Magnetic moments of BaCoFeF7 (C2)

The starting structure is that of BaCuFeF7 (C2), with Cu replaced by Co.

VASP relaxed the atoms and the lattice in PBE+U, with PBE PAW potentials (F, Fe_pv, Co, Ba_sv_GW), a 520 eV cutoff, Gaussian smearing of 0.05 eV, U = 5.3 eV on Fe d, U = 3.32 eV on Co d and 3×3×5 k-points along the computed cell's own vectors. r2SCAN was run once at that geometry, with no U, from the same starting spins. The spins are collinear and spin–orbit coupling is left out, so no moment has an orbital part. An atom's moment is the part within a sphere round it, so the atoms' moments needn't add up to the cell's. In a test, such moments on V to Ni lay typically 0.2 to 0.4 μB from measured ordered moments. In a test, a search of spin orders like the one below ended with antiparallel spins for three in four known antiferromagnets, and with parallel ones for seven in eight ferromagnets.

Computing times, on virtual CPUs of a shared Intel Xeon server
Method | k-points | Work | Runs | Total CPU time
PBE+U (VASP) | 3×3×5 | 1 cell of 20 atoms, relaxed | 26 | 19 h
r2SCAN (VASP) | 3×3×5 | 1 cell of 20 atoms, fixed geometry | 1 | 12 h
A total includes any relaxation, mostly from another method's geometry, and further runs for band edges, spin states, other properties or references, whose cells and meshes can differ.

The PBE+U formation energy is against the pure elements, each relaxed by the same method but with no U on Fe or Co. It includes the fitted corrections of Wang et al. (2021) that the Materials Project uses: −0.462 eV for each F, −2.256 eV for each Fe and −1.638 eV for each Co. In a test on known compounds, such values lay typically 0.05 eV per atom from measured enthalpies, and over 0.18 in one case of ten. It doesn't show whether the crystal is stable against other compounds.

The crystal is monoclinic (C2). Its 20-atom cell in POSCAR format:
BaCoFeF7
1.0
5.4909 -5.0194 0.0728
5.4909 5.0194 0.0728
-2.7191 0 4.9973
F Fe Co Ba
14 2 2 2
Direct
0.6652 0.5865 0.2678
0.4135 0.3348 0.7322
0.3248 0.4142 0.2325
0.5858 0.6752 0.7675
0.0322 0.453 0.4657
0.547 0.9678 0.5343
0.9652 0.5218 0.0145
0.4782 0.0348 0.9855
0.8204 0.9278 0.2343
0.0722 0.1796 0.7657
0.1814 0.0824 0.2443
0.9176 0.8186 0.7557
0.1922 0.8078 0.5
0.8107 0.1893 0
0.0796 0.2982 0.1316
0.7018 0.9204 0.8684
0.9194 0.7043 0.3704
0.2957 0.0806 0.6296
0.6749 0.3251 0.5
0.3224 0.6776 0

Spin moments in μB, in the same order of atoms:
PBE+U: 0.04 −0.04 0.10 −0.10 0.09 −0.09 0.09 −0.09 −0.06 0.06 0.06 −0.06 0.00 0.00 4.41 −4.41 2.78 −2.78 0.00 0.00
r2SCAN: 0.05 −0.05 0.13 −0.13 0.12 −0.12 0.11 −0.11 −0.08 0.08 0.08 −0.08 0.00 0.00 4.25 −4.25 2.74 −2.74 0.00 0.00

Property | Method and value
Net spin moment of the 20-atom cell | PBE+U gives 0.00 μB, r2SCAN gives 0.00 μB
Formation energy | PBE+U gives −3.057 eV/atom
Volume | PBE+U gives 13.87 Å³ per atom

In PBE+U the state given has antiparallel spins that cancel, and a gap at the computed k-points. Its spins started with sizes of 5 μB on Fe and 4 μB on Co. The crystal was first relaxed from a start with parallel spins, and two other patterns of signs were then tried at that geometry. The lower lay 64 meV per atom of Co or Fe below the first state, so it was relaxed in its turn and is the one given. The first had parallel spins, with a net moment of 16.00 μB for this cell. An order that wasn't tried may lie lower. The same was done from low starting moments on Co, which ended 113 meV per atom higher, with up to 1.0 μB on Co. The relaxation kept the symmetry of the atoms and their starting spins. Any distortions of under 0.02 Å were then averaged out.